Relaxed structures: Mg2SiO4

In Mg2SiO4, one Si atom in 4 was replaced by Ge, In or Sb. All runs used one cell of 28 atoms, in which the atoms and the lattice relaxed.

Mg2SiO4 (Imma), relaxed in r2SCAN+D3(BJ)-ATM:
{"group": "Imma", "cell": {"a": 5.687, "b": 11.413, "c": 8.222}, "sites": [["Mg", "4a", 0, 0, 0], ["Mg", "4e", 0, 0.25, 0.9713], ["Mg", "8g", 0.25, 0.1275, 0.25], ["O", "4e", 0, 0.25, 0.2179], ["O", "4e", 0, 0.25, 0.7176], ["O", "8h", 0, 0.0096, 0.7449], ["O", "16j", 0.2392, 0.1227, 0.5073], ["Si", "8h", 0, 0.1198, 0.617]]}

Ge substituting for Si in Mg2SiO4 (Imma), 1 in 4, relaxed in HSE06:
28
Lattice="5.728 0 0 2.864 5.7526 -4.1375 2.864 5.7653 4.1551" pbc="T T T"
Mg 4.299 4.272 -2.077
Mg 7.157 4.272 -2.077
O 8.592 5.772 -2.089
O 5.728 5.879 -2.11
O 5.728 2.871 -1.791
O 8.592 8.712 -1.839
Ge 8.592 7.117 -0.967
Si 8.592 10.159 -0.958
Mg 5.728 8.649 -0.212
O 7.231 10.103 -0.053
O 9.953 10.103 -0.053
Mg 5.728 5.746 0.029
O 4.308 7.181 0.004
O 7.148 7.181 0.004
O 1.495 1.414 0.073
O 4.233 1.414 0.073
O 4.226 4.354 0.066
O 7.23 4.354 0.066
Mg 5.728 2.886 0.232
Si 2.864 1.383 0.97
Si 2.864 4.373 0.975
O 2.864 2.878 1.792
O 5.728 8.647 1.831
O 2.864 5.637 2.026
O 5.728 5.674 2.145
Mg 4.307 7.236 2.099
Mg 7.149 7.236 2.099
Mg 2.864 5.754 4.135

Ge substituting for Si in Mg2SiO4 (Imma), 1 in 4, relaxed in PBEsol:
28
Lattice="5.7425 0 0 2.8712 5.7661 -4.1438 2.8712 5.7796 4.1624" pbc="T T T"
Mg 4.311 4.281 -2.079
Mg 7.174 4.281 -2.079
O 8.614 5.778 -2.097
O 5.742 5.886 -2.106
O 5.742 2.877 -1.794
O 8.614 8.736 -1.849
Ge 8.614 7.13 -0.967
Si 8.614 10.186 -0.958
Mg 5.742 8.673 -0.219
Mg 5.742 5.759 0.028
O 4.324 7.201 0.01
O 7.161 7.201 0.01
O 7.245 10.128 -0.048
O 9.982 10.128 -0.048
O 1.495 1.417 0.07
O 4.248 1.417 0.07
O 4.24 4.364 0.062
O 7.245 4.364 0.062
Mg 5.742 2.892 0.236
Si 2.871 1.383 0.974
Si 2.871 4.387 0.976
O 2.871 2.885 1.804
O 5.742 8.668 1.833
O 2.871 5.658 2.034
O 5.742 5.693 2.143
Mg 4.318 7.254 2.104
Mg 7.167 7.254 2.104
Mg 2.871 5.77 4.142

Ge substituting for Si in Mg2SiO4 (Imma), 1 in 4, relaxed in r2SCAN:
28
Lattice="5.7297 0 0 2.8649 5.7547 -4.1325 2.8649 5.7681 4.151" pbc="T T T"
Mg 4.301 4.273 -2.074
Mg 7.158 4.273 -2.074
O 8.595 5.771 -2.088
O 5.73 5.878 -2.104
O 5.73 2.871 -1.794
O 8.595 8.717 -1.842
Ge 8.595 7.12 -0.967
Si 8.595 10.163 -0.958
Mg 5.73 8.654 -0.212
O 7.232 10.107 -0.052
O 9.957 10.107 -0.052
Mg 5.73 5.748 0.028
O 4.311 7.185 0.005
O 7.149 7.185 0.005
O 1.494 1.415 0.073
O 4.235 1.415 0.073
O 4.228 4.355 0.066
O 7.231 4.355 0.066
Mg 5.73 2.887 0.23
Si 2.865 1.383 0.972
Si 2.865 4.375 0.975
O 2.865 2.88 1.797
O 5.73 8.651 1.834
O 2.865 5.643 2.026
O 5.73 5.679 2.14
Mg 4.308 7.239 2.097
Mg 7.151 7.239 2.097
Mg 2.865 5.758 4.131

Ge substituting for Si in Mg2SiO4 (Imma), 1 in 4, relaxed in r2SCAN+D3(BJ)-ATM:
28
Lattice="5.7165 0 0 2.8583 5.7416 -4.1194 2.8583 5.7552 4.1381" pbc="T T T"
Mg 4.291 4.263 -2.067
Mg 7.142 4.263 -2.067
O 8.575 5.755 -2.083
O 5.717 5.862 -2.095
O 5.717 2.865 -1.792
O 8.575 8.698 -1.84
Ge 8.575 7.104 -0.965
Si 8.575 10.14 -0.955
Mg 5.717 8.635 -0.209
O 7.214 10.084 -0.05
O 9.936 10.084 -0.05
Mg 5.717 5.735 0.028
O 4.302 7.17 0.006
O 7.131 7.17 0.006
O 1.49 1.412 0.073
O 4.227 1.412 0.073
O 4.22 4.345 0.065
O 7.213 4.345 0.065
Mg 5.717 2.88 0.227
Si 2.858 1.38 0.971
Si 2.858 4.366 0.973
O 2.858 2.873 1.796
O 5.717 8.631 1.832
O 2.858 5.633 2.021
O 5.717 5.668 2.132
Mg 4.298 7.223 2.091
Mg 7.135 7.223 2.091
Mg 2.858 5.745 4.117

In substituting for Si in Mg2SiO4 (Imma), 1 in 4, spin-polarized, relaxed in HSE06:
28
Lattice="5.8056 0 0 2.9028 5.8421 -4.2025 2.9028 5.837 4.1953" pbc="T T T"
O 2.903 5.614 -2.279
Mg 4.417 4.372 -2.169
Mg 7.194 4.372 -2.169
O 5.806 6.025 -2.164
O 5.806 2.927 -1.799
In 8.708 7.153 -0.996
Mg 5.806 8.758 -0.405
O 7.339 10.208 -0.092
O 10.078 10.208 -0.092
O 4.264 4.463 0.022
O 7.347 4.463 0.022
Mg 5.806 11.62 -0.026
O 1.512 1.434 0.064
O 4.293 1.434 0.064
Mg 5.806 5.869 0.117
Mg 5.806 2.958 0.221
O 4.517 7.363 0.184
O 7.094 7.363 0.184
Si 2.903 1.408 0.939
Si 2.903 4.442 0.939
O 2.903 2.927 1.73
O 2.903 5.674 2.04
O 5.806 8.709 2.031
O 5.806 3.139 2.204
O 5.806 5.787 2.237
Mg 4.329 7.262 2.154
Mg 7.283 7.262 2.154
Si 5.806 4.451 3.184

In substituting for Si in Mg2SiO4 (Imma), 1 in 4, spin-polarized, relaxed in PBEsol:
28
Lattice="5.8046 0 0 2.9023 5.8578 -4.1942 2.9023 5.8633 4.2017" pbc="T T T"
O 2.902 5.632 -2.285
Mg 4.39 4.345 -2.157
Mg 7.22 4.345 -2.157
O 5.805 6.032 -2.126
O 5.805 2.92 -1.8
In 8.707 7.187 -1.033
Mg 5.805 8.815 -0.288
O 7.338 10.254 -0.076
O 10.075 10.254 -0.076
O 4.27 4.47 0.03
O 7.339 4.47 0.03
O 1.506 1.442 0.083
O 4.299 1.442 0.083
Mg 5.805 5.859 0.108
Mg 5.805 2.96 0.228
O 4.506 7.36 0.171
O 7.103 7.36 0.171
Si 2.902 1.418 0.971
Si 2.902 4.458 0.96
O 2.902 2.942 1.772
O 5.805 8.761 1.922
O 2.902 5.713 2.049
O 5.805 3.17 2.198
O 5.805 5.826 2.231
Mg 4.36 7.324 2.168
Mg 7.249 7.324 2.168
Si 5.805 4.488 3.189
Mg 2.902 5.809 4.159

In substituting for Si in Mg2SiO4 (Imma), 1 in 4, spin-polarized, relaxed in r2SCAN:
28
Lattice="5.8041 0 0 2.902 5.8447 -4.1919 2.902 5.8412 4.1869" pbc="T T T"
O 2.902 5.608 -2.28
Mg 4.406 4.352 -2.163
Mg 7.203 4.352 -2.163
O 5.804 6.023 -2.14
O 5.804 2.919 -1.8
In 8.706 7.161 -1.018
Mg 5.804 8.78 -0.341
O 7.34 10.22 -0.091
O 10.073 10.22 -0.091
O 4.264 4.461 0.025
O 7.344 4.461 0.025
Mg 5.804 11.629 -0.036
O 1.511 1.437 0.078
O 4.293 1.437 0.078
Mg 5.804 5.86 0.107
Mg 5.804 2.958 0.219
O 4.512 7.354 0.176
O 7.096 7.354 0.176
Si 2.902 4.444 0.947
Si 2.902 1.414 0.957
O 2.902 2.932 1.75
O 2.902 5.687 2.039
O 5.804 8.718 1.953
O 5.804 3.152 2.191
O 5.804 5.799 2.226
Mg 4.342 7.281 2.156
Mg 7.266 7.281 2.156
Si 5.804 4.463 3.175

In substituting for Si in Mg2SiO4 (Imma), 1 in 4, spin-polarized, relaxed in r2SCAN+D3(BJ)-ATM:
28
Lattice="5.7911 0 0 2.8955 5.832 -4.1788 2.8955 5.828 4.1732" pbc="T T T"
O 2.896 5.594 -2.273
Mg 4.396 4.34 -2.157
Mg 7.186 4.34 -2.157
O 5.791 6.007 -2.129
O 5.791 2.911 -1.797
In 8.687 7.146 -1.017
Mg 5.791 8.762 -0.341
O 7.321 10.197 -0.091
O 10.052 10.197 -0.091
O 4.255 4.45 0.022
O 7.327 4.45 0.022
Mg 5.791 11.604 -0.037
O 1.506 1.433 0.079
O 4.285 1.433 0.079
Mg 5.791 5.847 0.102
Mg 5.791 2.951 0.216
O 4.502 7.339 0.175
O 7.081 7.339 0.175
Si 2.896 4.434 0.945
Si 2.896 1.409 0.957
O 2.896 2.926 1.75
O 5.791 8.699 1.949
O 2.896 5.677 2.034
Mg 4.332 7.265 2.149
Mg 7.25 7.265 2.149
O 5.791 3.145 2.18
O 5.791 5.788 2.217
Si 5.791 4.453 3.164

Sb substituting for Si in Mg2SiO4 (Imma), 1 in 4, spin-polarized, relaxed in HSE06:
28
Lattice="5.7409 0 0 2.8705 5.9052 -4.1266 2.8705 5.9682 4.2132" pbc="T T T"
O 2.87 5.637 -2.159
Mg 4.313 4.307 -2.076
Mg 7.169 4.307 -2.076
O 5.741 6.095 -2.063
O 5.741 2.921 -1.774
Sb 8.611 7.325 -1.116
Mg 5.741 8.925 -0.133
O 7.258 10.42 0.015
O 9.965 10.42 0.015
O 1.482 1.464 0.122
O 4.259 1.464 0.122
O 4.233 4.507 0.087
O 7.249 4.507 0.087
Mg 5.741 5.922 0.099
O 4.351 7.408 0.104
O 7.131 7.408 0.104
Mg 5.741 11.818 0.055
Mg 5.741 3.01 0.235
Si 2.87 1.448 1.004
Si 2.87 4.503 1.009
O 2.87 2.974 1.804
O 5.741 8.875 1.909
O 2.87 5.776 2.065
O 5.741 3.346 2.23
Mg 4.325 7.47 2.181
Mg 7.157 7.47 2.181
O 5.741 5.971 2.25
Si 5.741 4.657 3.228

Sb substituting for Si in Mg2SiO4 (Imma), 1 in 4, spin-polarized, relaxed in PBEsol:
28
Lattice="5.7596 0 0 2.8798 5.9075 -4.1396 2.8798 5.9699 4.2256" pbc="T T T"
O 2.88 5.645 -2.189
Mg 4.331 4.316 -2.085
Mg 7.188 4.316 -2.085
O 5.76 6.081 -2.064
O 5.76 2.922 -1.78
Sb 8.639 7.32 -1.101
Mg 5.76 8.932 -0.139
O 7.279 10.417 0.013
O 10 10.417 0.013
O 1.483 1.463 0.12
O 4.277 1.463 0.12
O 4.249 4.509 0.081
O 7.27 4.509 0.081
Mg 5.76 5.921 0.103
O 4.384 7.417 0.123
O 7.135 7.417 0.123
Mg 5.76 3.006 0.233
Si 2.88 1.443 1.009
Si 2.88 4.508 1.01
O 2.88 2.974 1.818
O 5.76 8.886 1.921
O 2.88 5.787 2.074
O 5.76 3.337 2.22
Mg 4.339 7.475 2.19
Mg 7.18 7.475 2.19
O 5.76 5.973 2.251
Si 5.76 4.653 3.234
Mg 2.88 5.915 4.183

Sb substituting for Si in Mg2SiO4 (Imma), 1 in 4, spin-polarized, relaxed in r2SCAN:
28
Lattice="5.7452 0 0 2.8726 5.9036 -4.1234 2.8726 5.9681 4.2119" pbc="T T T"
O 2.873 5.635 -2.163
Mg 4.319 4.309 -2.074
Mg 7.172 4.309 -2.074
O 5.745 6.085 -2.06
O 5.745 2.92 -1.777
Sb 8.618 7.322 -1.11
Mg 5.745 8.927 -0.131
O 7.262 10.417 0.016
O 9.973 10.417 0.016
O 1.483 1.463 0.12
O 4.263 1.463 0.12
O 4.237 4.505 0.087
O 7.253 4.505 0.087
Mg 5.745 5.919 0.102
O 4.362 7.409 0.112
O 7.128 7.409 0.112
Mg 5.745 11.817 0.054
Mg 5.745 3.007 0.233
Si 2.873 1.446 1.005
Si 2.873 4.502 1.009
O 2.873 2.973 1.81
O 5.745 8.877 1.916
O 2.873 5.78 2.065
O 5.745 3.35 2.22
O 5.745 5.971 2.248
Mg 4.327 7.47 2.182
Mg 7.163 7.47 2.182
Si 5.745 4.656 3.226

Sb substituting for Si in Mg2SiO4 (Imma), 1 in 4, spin-polarized, relaxed in r2SCAN+D3(BJ)-ATM:
28
Lattice="5.729 0 0 2.8645 5.892 -4.1099 2.8645 5.9562 4.1981" pbc="T T T"
O 2.865 5.62 -2.154
Mg 4.307 4.299 -2.066
Mg 7.151 4.299 -2.066
O 5.729 6.068 -2.051
O 5.729 2.912 -1.775
Sb 8.594 7.311 -1.115
Mg 5.729 8.909 -0.129
O 7.24 10.396 0.018
O 9.947 10.396 0.018
O 1.476 1.46 0.121
O 4.253 1.46 0.121
O 4.227 4.495 0.085
O 7.231 4.495 0.085
Mg 5.729 5.908 0.1
O 4.348 7.395 0.109
O 7.11 7.395 0.109
Mg 5.729 11.793 0.054
Mg 5.729 3.001 0.23
Si 2.865 1.442 1.004
Si 2.865 4.494 1.007
O 2.865 2.966 1.809
O 5.729 8.858 1.913
O 2.865 5.77 2.06
O 5.729 3.349 2.208
O 5.729 5.964 2.239
Mg 4.314 7.455 2.174
Mg 7.144 7.455 2.174
Si 5.729 4.65 3.216
